Computed properties of Nb8B3C (C2/m)

Nb8B3C was built from Cr2C (Pnnm) by replacing Cr by Nb, then replacing 75% of the C by B in an ordered pattern.

How was it computed?
The geometry is from r2SCAN (VASP, 520 eV cutoff) under symmetry constraints. Values from PBEsol (VASP) and the machine-learned potential MACE-MPA-0 follow a separate relaxation.

Computing times, on virtual CPUs of a shared Intel Xeon server
Method | k-points | One run
r2SCAN (VASP) | 7×7×7 | not given
r2SCAN (GPAW) | 7×7×7 | 12 min on 8 CPUs
PBEsol (VASP) | 7×7×7 | not given
MACE-MPA-0 | n/a | under 1 s on 1 CPU
PBEsol+DMFT (w2dynamics) | 6×6×6 | not given
One run is the wall time to compute the 12-atom cell from scratch, at fixed geometry with those k-points, plus any analysis of its bands, orbitals and charges, which differs between methods. DMFT's k-points and times are for primitive cells, which can have fewer atoms, and one run covers its bands and all the iterations of its loop.

The formation energy's elemental references include diamond-cubic C. The density of states is a broadened average over interpolated bands, and can be 20% or more from the value at the Fermi level itself.

Where are the atoms?
The crystal is monoclinic, C2/m (No. 12), with a = 10.122 Å, b = 6.326 Å, c = 7.472 Å, β = 132.5°. Its sites are B 4g (0, 0.254, 0), 2d (0, 1/2, 1/2); C 2c (0, 0, 1/2); Nb 8j (0.0546, 0.244, 0.351), 4i (0.2055, 0, 0.150), 4i (0.7109, 0, 0.153).

What does the calculation predict?
Property | r2SCAN | PBEsol | MACE-MPA-0
Formation energy (eV/atom) | −0.387 | −0.343 | −0.370
Volume per atom (Å³) | 14.69 | 14.33 | 14.44
Bulk modulus (GPa) | n/a | n/a | 217
Density of states within 0.4 eV of E_F (states/eV per atom) | 0.66 | 0.70 | n/a

It has no band gap in r2SCAN, and the states at the Fermi level are mainly Nb d. Dynamical mean-field theory (PBEsol+DMFT in w2dynamics; U = 3 eV and J = 0.48 eV on Nb d) describes the paramagnet at 600 K. Such results depend on U and J. The paramagnet is a Fermi liquid. It has a mass enhancement of 1.1 and no large unscreened d moment.

What is known of its stability?
At 0 K, MACE-MPA-0 finds no imaginary vibration at the zone centre. Its r2SCAN energy of mixing from Nb2C and Nb2B in the Pnnm structure is −3 meV/atom.